Relaxed structures: HfNiSi4

Films of HfNiSi4 with (11-20) faces were cut to different thicknesses. Each has the bulk's composition, and bare surfaces. Indices refer to the conventional cell of the ordered crystal (R-3m). The in-plane lattice was held at the bulk's, and all atoms relaxed.

The (11-20) surface of HfNiSi4 (R-3m), 3.7 Å film, relaxed in PBEsol (GPAW):
12
Lattice="8.1354 0.0008 0 -1.6615 6.1461 0 0 0 14.8351" pbc="T T F"
Ni -0.831 3.073 6.389
Si 5.161 2.438 6.521
Si 1.313 3.709 6.521
Si 7.012 0.747 6.565
Si -0.538 5.4 6.565
Hf 4.068 0 6.714
Hf 3.237 3.073 8.122
Si 2.144 0.635 8.314
Si 0.293 2.327 8.27
Si 6.181 3.82 8.27
Si 4.33 5.511 8.314
Ni 0 0 8.446

The (11-20) surface of HfNiSi4 (R-3m), 5.5 Å film, relaxed in PBEsol (GPAW):
18
Lattice="8.1354 0.0008 0 -1.6615 6.1461 0 0 0 16.6702" pbc="T T F"
Si 6.831 0.765 6.438
Si -0.357 5.382 6.438
Si 5.134 2.48 6.524
Si 1.34 3.667 6.524
Hf 4.068 0 6.611
Ni -0.831 3.073 6.613
Ni 0 0 8.335
Si 2.188 0.551 8.335
Si 0.429 2.276 8.335
Hf 3.237 3.073 8.335
Si 6.045 3.871 8.335
Si 4.286 5.595 8.335
Hf 4.068 0 10.059
Si 5.134 2.48 10.147
Ni -0.831 3.073 10.057
Si 1.34 3.667 10.147
Si 6.831 0.765 10.232
Si -0.357 5.382 10.232

The (11-20) surface of HfNiSi4 (R-3m), 7.3 Å film, relaxed in PBEsol (GPAW):
24
Lattice="8.1354 0.0008 0 -1.6615 6.1461 0 0 0 18.5052" pbc="T T F"
Si 5.146 2.415 6.403
Si 1.328 3.732 6.403
Si 6.969 0.726 6.512
Ni -0.831 3.073 6.527
Si -0.495 5.421 6.512
Hf 4.068 0 6.714
Si 0.472 2.31 8.213
Hf 3.237 3.073 8.246
Si 6.002 3.837 8.213
Si 2.176 0.567 8.376
Si 4.298 5.58 8.376
Ni 0 0 8.521
Ni -0.831 3.073 9.984
Si 5.129 2.507 10.129
Si 1.345 3.64 10.129
Hf 4.068 0 10.259
Si 6.833 0.764 10.293
Si -0.359 5.383 10.293
Hf 3.237 3.073 11.791
Ni 0 0 11.978
Si 0.336 2.348 11.993
Si 6.138 3.799 11.993
Si 2.158 0.659 12.102
Si 4.316 5.488 12.102
